Relaxed structures: Pt2PdAl

In Pt2PdAl, every Pd atom was replaced by Cu or Zn. Each began in the structure of Pt2PdAl, and the atoms and the lattice relaxed within its symmetry.

Pt2PdAl (P4/mbm), relaxed in AM05 (VASP):
{"group": "P4/mbm", "cell": {"a": 5.323, "c": 4.089}, "sites": [["Al", "2c", 0, 0.5, 0.5], ["Pd", "2b", 0, 0, 0.5], ["Pt", "4g", 0.1945, 0.6945, 0]]}

Pt2PdAl (P4/mbm), relaxed in mBEEF (VASP):
{"group": "P4/mbm", "cell": {"a": 5.278, "c": 4.107}, "sites": [["Al", "2c", 0, 0.5, 0.5], ["Pd", "2b", 0, 0, 0.5], ["Pt", "4g", 0.1912, 0.6912, 0]]}

Pt2PdAl (P4/mbm), relaxed in optB88-vdW (CP2K):
{"group": "P4/mbm", "cell": {"a": 5.413, "c": 4.157}, "sites": [["Al", "2c", 0, 0.5, 0.5], ["Pd", "2b", 0, 0, 0.5], ["Pt", "4g", 0.1883, 0.6883, 0]]}

Pt2CuAl (P4/mmm), relaxed in mBEEF (VASP):
{"group": "P4/mmm", "cell": {"a": 3.909, "c": 3.494}, "sites": [["Al", "1d", 0.5, 0.5, 0.5], ["Cu", "1b", 0, 0, 0.5], ["Pt", "2f", 0, 0.5, 0]]}

Pt2CuAl (P4/mmm), relaxed in optB88-vdW (CP2K):
{"group": "P4/mmm", "cell": {"a": 4.003, "c": 3.555}, "sites": [["Al", "1d", 0.5, 0.5, 0.5], ["Cu", "1b", 0, 0, 0.5], ["Pt", "2f", 0, 0.5, 0]]}

Pt2ZnAl (P4/mmm), relaxed in PBEsol (our DFT code):
{"group": "P4/mmm", "cell": {"a": 3.979, "c": 3.559}, "sites": [["Al", "1d", 0.5, 0.5, 0.5], ["Pt", "2f", 0, 0.5, 0], ["Zn", "1b", 0, 0, 0.5]]}

Pt2ZnAl (P4/mmm), relaxed in AM05 (VASP):
{"group": "P4/mmm", "cell": {"a": 3.972, "c": 3.556}, "sites": [["Al", "1d", 0.5, 0.5, 0.5], ["Pt", "2f", 0, 0.5, 0], ["Zn", "1b", 0, 0, 0.5]]}

Pt2ZnAl (P4/mmm), relaxed in mBEEF (VASP):
{"group": "P4/mmm", "cell": {"a": 3.953, "c": 3.554}, "sites": [["Al", "1d", 0.5, 0.5, 0.5], ["Pt", "2f", 0, 0.5, 0], ["Zn", "1b", 0, 0, 0.5]]}

Pt2ZnAl (P4/mmm), relaxed in r2SCAN+SOC (our DFT code):
{"group": "P4/mmm", "cell": {"a": 3.992, "c": 3.562}, "sites": [["Al", "1d", 0.5, 0.5, 0.5], ["Pt", "2f", 0, 0.5, 0], ["Zn", "1b", 0, 0, 0.5]]}

Pt2ZnAl (P4/mmm), relaxed in HSE06 (our DFT code):
{"group": "P4/mmm", "cell": {"a": 4.01, "c": 3.547}, "sites": [["Al", "1d", 0.5, 0.5, 0.5], ["Pt", "2f", 0, 0.5, 0], ["Zn", "1b", 0, 0, 0.5]]}

Pt2ZnAl (P4/mmm), relaxed in optB88-vdW (CP2K):
{"group": "P4/mmm", "cell": {"a": 4.041, "c": 3.604}, "sites": [["Al", "1d", 0.5, 0.5, 0.5], ["Pt", "2f", 0, 0.5, 0], ["Zn", "1b", 0, 0, 0.5]]}

Pt2CuAl (P4/mbm), held on the lattice of Pt2PdAl, relaxed in r2SCAN (our DFT code):
{"group": "P4/mbm", "cell": {"a": 5.364, "c": 4.114}, "sites": [["Al", "2c", 0, 0.5, 0.5], ["Cu", "2b", 0, 0, 0.5], ["Pt", "4g", 0.2499, 0.7499, 0]]}

Pt2CuAl (P4/mbm), held on the lattice of Pt2PdAl, relaxed in PBEsol (our DFT code):
{"group": "P4/mbm", "cell": {"a": 5.331, "c": 4.102}, "sites": [["Al", "2c", 0, 0.5, 0.5], ["Cu", "2b", 0, 0, 0.5], ["Pt", "4g", 0.2493, 0.2507, 0]]}

Pt2CuAl (started in P4/mbm), held on the lattice of Pt2PdAl, relaxed in AM05 (VASP):
{"group": "P4/mmm", "cell": {"a": 3.767, "c": 4.082}, "sites": [["Al", "1d", 0.5, 0.5, 0.5], ["Cu", "1b", 0, 0, 0.5], ["Pt", "2f", 0, 0.5, 0]]}

Pt2CuAl (P4/mbm), held on the lattice of Pt2PdAl, relaxed in mBEEF (VASP):
{"group": "P4/mbm", "cell": {"a": 5.278, "c": 4.106}, "sites": [["Al", "2c", 0, 0.5, 0.5], ["Cu", "2b", 0, 0, 0.5], ["Pt", "4g", 0.2498, 0.2502, 0]]}

Pt2CuAl (P4/mbm), held on the lattice of Pt2PdAl, relaxed in r2SCAN+SOC (our DFT code):
{"group": "P4/mbm", "cell": {"a": 5.356, "c": 4.118}, "sites": [["Al", "2c", 0, 0.5, 0.5], ["Cu", "2b", 0, 0, 0.5], ["Pt", "4g", 0.2499, 0.2501, 0]]}

Pt2CuAl (started in P4/mbm), held on the lattice of Pt2PdAl, relaxed in HSE06 (our DFT code):
{"group": "P4/mmm", "cell": {"a": 3.795, "c": 4.087}, "sites": [["Al", "1d", 0.5, 0.5, 0.5], ["Cu", "1b", 0, 0, 0.5], ["Pt", "2f", 0, 0.5, 0]]}

Pt2CuAl (P4/mbm), held on the lattice of Pt2PdAl, relaxed in optB88-vdW (CP2K):
{"group": "P4/mbm", "cell": {"a": 5.413, "c": 4.157}, "sites": [["Al", "2c", 0, 0.5, 0.5], ["Cu", "2b", 0, 0, 0.5], ["Pt", "4g", 0.2497, 0.7497, 0]]}
